Relaxed structures: Ir5Pt3

Hydrostatic pressure was applied to Ir5Pt3. The atoms and the lattice relaxed at each pressure.

Ir5Pt3 (P4/mmm), relaxed in LDA (VASP):
{"group": "P4/mmm", "cell": {"a": 2.722, "c": 15.461}, "sites": [["Ir", "1b", 0, 0, 0.5], ["Ir", "2g", 0, 0, 0.2467], ["Ir", "2h", 0.5, 0.5, 0.1288], ["Pt", "1a", 0, 0, 0], ["Pt", "2h", 0.5, 0.5, 0.3742]]}

Ir5Pt3 (P4/mmm), relaxed in r2SCAN+SOC (our DFT code):
{"group": "P4/mmm", "cell": {"a": 2.743, "c": 15.567}, "sites": [["Ir", "1b", 0, 0, 0.5], ["Ir", "2g", 0, 0, 0.2462], ["Ir", "2h", 0.5, 0.5, 0.1291], ["Pt", "1a", 0, 0, 0], ["Pt", "2h", 0.5, 0.5, 0.3742]]}

Ir5Pt3 (P4/mmm), relaxed in r2SCAN-L (VASP):
{"group": "P4/mmm", "cell": {"a": 2.764, "c": 15.695}, "sites": [["Ir", "1b", 0, 0, 0.5], ["Ir", "2g", 0, 0, 0.2463], ["Ir", "2h", 0.5, 0.5, 0.1291], ["Pt", "1a", 0, 0, 0], ["Pt", "2h", 0.5, 0.5, 0.3741]]}

Ir5Pt3 (P4/mmm), relaxed in optB88-vdW (SIESTA):
{"group": "P4/mmm", "cell": {"a": 2.768, "c": 15.754}, "sites": [["Ir", "1b", 0, 0, 0.5], ["Ir", "2g", 0, 0, 0.2459], ["Ir", "2h", 0.5, 0.5, 0.1291], ["Pt", "1a", 0, 0, 0], ["Pt", "2h", 0.5, 0.5, 0.3737]]}

Ir5Pt3 (P4/mmm), at 2.5 GPa, relaxed in r2SCAN (our DFT code):
{"group": "P4/mmm", "cell": {"a": 2.734, "c": 15.531}, "sites": [["Ir", "1b", 0, 0, 0.5], ["Ir", "2g", 0, 0, 0.2463], ["Ir", "2h", 0.5, 0.5, 0.1292], ["Pt", "1a", 0, 0, 0], ["Pt", "2h", 0.5, 0.5, 0.3741]]}

Ir5Pt3 (P4/mmm), at 2.5 GPa, relaxed in PBEsol (our DFT code):
{"group": "P4/mmm", "cell": {"a": 2.722, "c": 15.467}, "sites": [["Ir", "1b", 0, 0, 0.5], ["Ir", "2g", 0, 0, 0.2465], ["Ir", "2h", 0.5, 0.5, 0.1289], ["Pt", "1a", 0, 0, 0], ["Pt", "2h", 0.5, 0.5, 0.3742]]}

Ir5Pt3 (P4/mmm), at 2.5 GPa, relaxed in r2SCAN+SOC (our DFT code):
{"group": "P4/mmm", "cell": {"a": 2.737, "c": 15.525}, "sites": [["Ir", "1b", 0, 0, 0.5], ["Ir", "2g", 0, 0, 0.2463], ["Ir", "2h", 0.5, 0.5, 0.129], ["Pt", "1a", 0, 0, 0], ["Pt", "2h", 0.5, 0.5, 0.3742]]}

Ir5Pt3 (P4/mmm), at 2.5 GPa, relaxed in HSE06 (our DFT code):
{"group": "P4/mmm", "cell": {"a": 2.725, "c": 15.426}, "sites": [["Ir", "1b", 0, 0, 0.5], ["Ir", "2g", 0, 0, 0.2466], ["Ir", "2h", 0.5, 0.5, 0.1301], ["Pt", "1a", 0, 0, 0], ["Pt", "2h", 0.5, 0.5, 0.3748]]}

Ir5Pt3 (P4/mmm), at 5 GPa, relaxed in r2SCAN (our DFT code):
{"group": "P4/mmm", "cell": {"a": 2.728, "c": 15.492}, "sites": [["Ir", "1b", 0, 0, 0.5], ["Ir", "2g", 0, 0, 0.2464], ["Ir", "2h", 0.5, 0.5, 0.1291], ["Pt", "1a", 0, 0, 0], ["Pt", "2h", 0.5, 0.5, 0.3741]]}

Ir5Pt3 (P4/mmm), at 5 GPa, relaxed in PBEsol (our DFT code):
{"group": "P4/mmm", "cell": {"a": 2.716, "c": 15.43}, "sites": [["Ir", "1b", 0, 0, 0.5], ["Ir", "2g", 0, 0, 0.2466], ["Ir", "2h", 0.5, 0.5, 0.1288], ["Pt", "1a", 0, 0, 0], ["Pt", "2h", 0.5, 0.5, 0.3742]]}

Ir5Pt3 (P4/mmm), at 5 GPa, relaxed in r2SCAN+SOC (our DFT code):
{"group": "P4/mmm", "cell": {"a": 2.73, "c": 15.486}, "sites": [["Ir", "1b", 0, 0, 0.5], ["Ir", "2g", 0, 0, 0.2464], ["Ir", "2h", 0.5, 0.5, 0.1289], ["Pt", "1a", 0, 0, 0], ["Pt", "2h", 0.5, 0.5, 0.3742]]}

Ir5Pt3 (P4/mmm), at 5 GPa, relaxed in HSE06 (our DFT code):
{"group": "P4/mmm", "cell": {"a": 2.719, "c": 15.389}, "sites": [["Ir", "1b", 0, 0, 0.5], ["Ir", "2g", 0, 0, 0.2467], ["Ir", "2h", 0.5, 0.5, 0.13], ["Pt", "1a", 0, 0, 0], ["Pt", "2h", 0.5, 0.5, 0.3748]]}

Ir5Pt3 (P4/mmm), at 7.5 GPa, relaxed in r2SCAN (our DFT code):
{"group": "P4/mmm", "cell": {"a": 2.722, "c": 15.454}, "sites": [["Ir", "1b", 0, 0, 0.5], ["Ir", "2g", 0, 0, 0.2465], ["Ir", "2h", 0.5, 0.5, 0.129], ["Pt", "1a", 0, 0, 0], ["Pt", "2h", 0.5, 0.5, 0.3741]]}

Ir5Pt3 (P4/mmm), at 7.5 GPa, relaxed in PBEsol (our DFT code):
{"group": "P4/mmm", "cell": {"a": 2.71, "c": 15.394}, "sites": [["Ir", "1b", 0, 0, 0.5], ["Ir", "2g", 0, 0, 0.2466], ["Ir", "2h", 0.5, 0.5, 0.1287], ["Pt", "1a", 0, 0, 0], ["Pt", "2h", 0.5, 0.5, 0.3742]]}

Ir5Pt3 (P4/mmm), at 7.5 GPa, relaxed in LDA (VASP):
{"group": "P4/mmm", "cell": {"a": 2.704, "c": 15.354}, "sites": [["Ir", "1b", 0, 0, 0.5], ["Ir", "2g", 0, 0, 0.2469], ["Ir", "2h", 0.5, 0.5, 0.1285], ["Pt", "1a", 0, 0, 0], ["Pt", "2h", 0.5, 0.5, 0.3742]]}

Ir5Pt3 (P4/mmm), at 7.5 GPa, relaxed in r2SCAN+SOC (our DFT code):
{"group": "P4/mmm", "cell": {"a": 2.724, "c": 15.448}, "sites": [["Ir", "1b", 0, 0, 0.5], ["Ir", "2g", 0, 0, 0.2465], ["Ir", "2h", 0.5, 0.5, 0.1288], ["Pt", "1a", 0, 0, 0], ["Pt", "2h", 0.5, 0.5, 0.3742]]}

Ir5Pt3 (P4/mmm), at 7.5 GPa, relaxed in r2SCAN-L (VASP):
{"group": "P4/mmm", "cell": {"a": 2.743, "c": 15.564}, "sites": [["Ir", "1b", 0, 0, 0.5], ["Ir", "2g", 0, 0, 0.2466], ["Ir", "2h", 0.5, 0.5, 0.1288], ["Pt", "1a", 0, 0, 0], ["Pt", "2h", 0.5, 0.5, 0.3741]]}

Ir5Pt3 (P4/mmm), at 7.5 GPa, relaxed in HSE06 (our DFT code):
{"group": "P4/mmm", "cell": {"a": 2.713, "c": 15.354}, "sites": [["Ir", "1b", 0, 0, 0.5], ["Ir", "2g", 0, 0, 0.2467], ["Ir", "2h", 0.5, 0.5, 0.1299], ["Pt", "1a", 0, 0, 0], ["Pt", "2h", 0.5, 0.5, 0.3748]]}

Ir5Pt3 (P4/mmm), at 7.5 GPa, relaxed in optB88-vdW (SIESTA):
{"group": "P4/mmm", "cell": {"a": 2.748, "c": 15.613}, "sites": [["Ir", "1b", 0, 0, 0.5], ["Ir", "2g", 0, 0, 0.2464], ["Ir", "2h", 0.5, 0.5, 0.1289], ["Pt", "1a", 0, 0, 0], ["Pt", "2h", 0.5, 0.5, 0.374]]}
